Relaxed structures: CmO2

In CmO2, every O atom was replaced by S or Se. Each began in the structure of CmO2, and the atoms and the lattice relaxed within its symmetry.

CmO2 (Fm-3m), spin-polarized, relaxed in PBEsol+U (VASP):
{"group": "Fm-3m", "cell": {"a": 5.432}, "sites": [["Cm", "4a", 0, 0, 0], ["O", "8c", 0.25, 0.25, 0.25]]}

CmO2 (Fm-3m), spin-polarized, relaxed in rMS-RPBEl (VASP):
{"group": "Fm-3m", "cell": {"a": 5.41}, "sites": [["Cm", "4a", 0, 0, 0], ["O", "8c", 0.25, 0.25, 0.25]]}

CmS2 (Fm-3m), spin-polarized, relaxed in PBEsol (VASP):
{"group": "Fm-3m", "cell": {"a": 6.414}, "sites": [["Cm", "4a", 0, 0, 0], ["S", "8c", 0.25, 0.25, 0.25]]}

CmS2 (Fm-3m), spin-polarized, relaxed in PBEsol+U (VASP):
{"group": "Fm-3m", "cell": {"a": 6.532}, "sites": [["Cm", "4a", 0, 0, 0], ["S", "8c", 0.25, 0.25, 0.25]]}

CmS2 (Fm-3m), spin-polarized, relaxed in r2SCAN (VASP):
{"group": "Fm-3m", "cell": {"a": 6.557}, "sites": [["Cm", "4a", 0, 0, 0], ["S", "8c", 0.25, 0.25, 0.25]]}

CmSe2 (Fm-3m), spin-polarized, relaxed in PBEsol (VASP):
{"group": "Fm-3m", "cell": {"a": 6.756}, "sites": [["Cm", "4a", 0, 0, 0], ["Se", "8c", 0.25, 0.25, 0.25]]}

CmSe2 (Fm-3m), spin-polarized, relaxed in PBEsol+U (VASP):
{"group": "Fm-3m", "cell": {"a": 6.853}, "sites": [["Cm", "4a", 0, 0, 0], ["Se", "8c", 0.25, 0.25, 0.25]]}

CmSe2 (Fm-3m), spin-polarized, relaxed in r2SCAN (VASP):
{"group": "Fm-3m", "cell": {"a": 6.896}, "sites": [["Cm", "4a", 0, 0, 0], ["Se", "8c", 0.25, 0.25, 0.25]]}

CmSe2 (Fm-3m), spin-polarized, relaxed in rMS-RPBEl (VASP):
{"group": "Fm-3m", "cell": {"a": 6.865}, "sites": [["Cm", "4a", 0, 0, 0], ["Se", "8c", 0.25, 0.25, 0.25]]}
